Relaxed structures: Cu2O

The amount of N in Cu2O was varied, by putting it in place of one O atom in cells of 48, 24 and 12 atoms. In each cell the atoms and the lattice relaxed.

Cu2O (Pn-3m), relaxed in revPBE+D3(BJ) (Quantum ESPRESSO):
{"group": "Pn-3m", "origin": 2, "cell": {"a": 4.239}, "sites": [["Cu", "4c", 0, 0, 0.5], ["O", "2a", 0.25, 0.25, 0.25]]}

Cu2O (Pn-3m), relaxed in LAK (VASP):
{"group": "Pn-3m", "origin": 2, "cell": {"a": 4.339}, "sites": [["Cu", "4c", 0, 0, 0.5], ["O", "2a", 0.25, 0.25, 0.25]]}

N substituting for O in Cu2O (Pn-3m), 6.25% N, relaxed in PBEsol (our DFT code):
48
Lattice="8.4449 -0.0135 0.0017 -0.0135 8.4358 0.0135 0.0017 0.0135 8.4449" pbc="T T T"
O 4.214 -0.005 0.002
Cu 7.391 1.043 1.049
Cu 3.147 1.071 1.068
Cu 1.072 3.145 1.067
Cu 5.271 3.155 1.054
Cu 3.159 5.265 1.057
Cu 7.386 5.258 1.051
Cu 1.047 7.387 1.059
Cu 5.266 7.375 1.059
N 2.114 2.114 2.102
O 6.335 2.101 2.103
O 2.108 6.33 2.108
O 6.332 6.319 2.108
Cu 1.078 1.077 3.138
Cu 3.149 3.145 3.143
Cu 5.277 1.051 3.161
Cu 7.391 3.154 3.161
Cu 1.053 5.272 3.162
Cu 5.275 5.264 3.167
Cu 3.156 7.387 3.169
Cu 7.385 7.376 3.169
O 0.007 0.01 4.209
O 4.216 4.211 4.22
O 8.436 4.213 4.226
O 4.215 8.428 4.238
Cu 7.394 1.046 5.268
Cu 3.168 1.057 5.269
Cu 1.057 3.167 5.269
Cu 5.276 3.159 5.273
Cu 3.166 5.271 5.275
Cu 7.385 5.267 5.277
Cu 1.048 7.389 5.276
Cu 5.273 7.375 5.283
O 2.115 2.114 6.325
O 6.337 2.102 6.326
O 2.11 6.332 6.329
O 6.332 6.321 6.33
Cu 1.057 1.064 7.384
Cu 5.276 1.053 7.386
Cu 3.163 3.168 7.389
Cu 7.389 3.159 7.386
Cu 1.051 5.277 7.385
Cu 5.276 5.274 7.386
Cu 3.159 7.388 7.394
Cu 7.379 7.375 7.389
O -0.003 4.224 8.445
O 4.221 4.229 8.442
O 8.424 8.428 8.447

N substituting for O in Cu2O (Pn-3m), 12.5% N, relaxed in PBEsol (our DFT code):
{"group": "I-43m", "cell": {"a": 8.434}, "sites": [["Cu", "8c", 0.1225, 0.1225, 0.1225], ["Cu", "24g", 0.1248, 0.1248, 0.6261], ["N", "2a", 0, 0, 0], ["O", "6b", 0, 0, 0.5], ["O", "8c", 0.2489, 0.2489, 0.2489]]}

N substituting for O in Cu2O (Pn-3m), 25% N, relaxed in PBEsol (our DFT code):
{"group": "F-43m", "cell": {"a": 8.421}, "sites": [["Cu", "16e", 0.125, 0.125, 0.125], ["Cu", "16e", 0.1267, 0.1267, 0.6267], ["N", "4d", 0.25, 0.25, 0.75], ["O", "4a", 0, 0, 0], ["O", "4b", 0, 0, 0.5], ["O", "4c", 0.25, 0.25, 0.25]]}

N substituting for O in Cu2O (Pn-3m), 25% N, relaxed in revPBE+D3(BJ) (Quantum ESPRESSO):
{"group": "F-43m", "cell": {"a": 8.45}, "sites": [["Cu", "16e", 0.125, 0.125, 0.125], ["Cu", "16e", 0.1268, 0.1268, 0.6268], ["N", "4d", 0.25, 0.25, 0.75], ["O", "4a", 0, 0, 0], ["O", "4b", 0, 0, 0.5], ["O", "4c", 0.25, 0.25, 0.25]]}

N substituting for O in Cu2O (Pn-3m), 25% N, relaxed in LAK (VASP):
{"group": "F-43m", "cell": {"a": 8.651}, "sites": [["Cu", "16e", 0.125, 0.125, 0.125], ["Cu", "16e", 0.1265, 0.1265, 0.6265], ["N", "4d", 0.25, 0.25, 0.75], ["O", "4a", 0, 0, 0], ["O", "4b", 0, 0, 0.5], ["O", "4c", 0.25, 0.25, 0.25]]}
